Computed properties of HfTaFe2Ga10 (I4/mmm)

HfTaFe2Ga10 was derived from ZrFeGa5 (P4/mmm) by replacing Zr by Ta, then replacing 50% of the Ta by Hf in an ordered pattern.

How was it computed?
r2SCAN: meta-GGA DFT (VASP), gave the structure
PBEsol: plane-wave DFT (GPAW), relaxed for itself
PET-OMat-S: machine-learned potential, relaxed for itself

Computing times, on virtual CPUs of a shared Intel Xeon server
Method | k-points | One run
r2SCAN (VASP) | 6×6×6 | not given
r2SCAN (GPAW) | 6×6×6 | 4.9 min on 8 CPUs
PBEsol (GPAW) | 6×6×6 | 1.7 min on 8 CPUs
rSCAN (VASP) | 6×6×6 | not given
TASK (VASP) | 6×6×6 | not given
PET-OMat-S | n/a | under 1 s on 1 CPU
PBEsol+DMFT (w2dynamics) | 6×6×6 | not given
One run is the wall time to compute the 14-atom cell from scratch, at fixed geometry with those k-points, plus any analysis of its bands, orbitals and charges, which differs between methods. DMFT's k-points and times are for primitive cells, which can have fewer atoms, and one run covers its bands and all the iterations of its loop.

The properties listed below are for a state with no moment on Fe. The density of states is a broadened average over interpolated bands, and can be 20% or more from the value at the Fermi level itself.

What does the calculation predict?
Property | Method and value
Formation energy (eV/atom) | r2SCAN gives −0.158, PBEsol gives −0.261, PET-OMat-S gives −0.207
Volume per atom (Å³) | r2SCAN gives 15.41, PBEsol gives 15.47, PET-OMat-S gives 15.97
Bulk modulus (GPa) | PET-OMat-S gives 114
Density of states within 0.4 eV of E_F (states/eV per atom) | r2SCAN gives 0.40, PBEsol gives 0.44

It has no band gap in r2SCAN. Dynamical mean-field theory (PBEsol+DMFT in w2dynamics; U = 6.6 eV and J = 0.82 eV on Fe d) describes the paramagnet at 600 K. Such results depend on U and J. The paramagnet is a Fermi liquid. It has a mass enhancement of 1.2 and no large unscreened d moment.

What is known of its stability?
At 0 K, PET-OMat-S finds a vibration that is very soft or unstable.

Where are the atoms?
The crystal is tetragonal (I4/mmm). Its primitive cell in POSCAR format:
HfTaFe2Ga10
1.0
4.06 -4.06 0
4.06 4.06 0
-4.06 0 6.5425
Fe Ga Hf Ta
2 10 1 1
Direct
0.2475 0.2475 0.4951
0.7525 0.7525 0.5049
0 0.5 0
0.5 0 0
0.4047 0.8991 0.3039
0.8991 0.4047 0.3039
0.5953 0.1009 0.6961
0.1009 0.5953 0.6961
0.8991 0.8991 0.3039
0.4047 0.4047 0.3039
0.1009 0.1009 0.6961
0.5953 0.5953 0.6961
0 0 0
0.5 0.5 0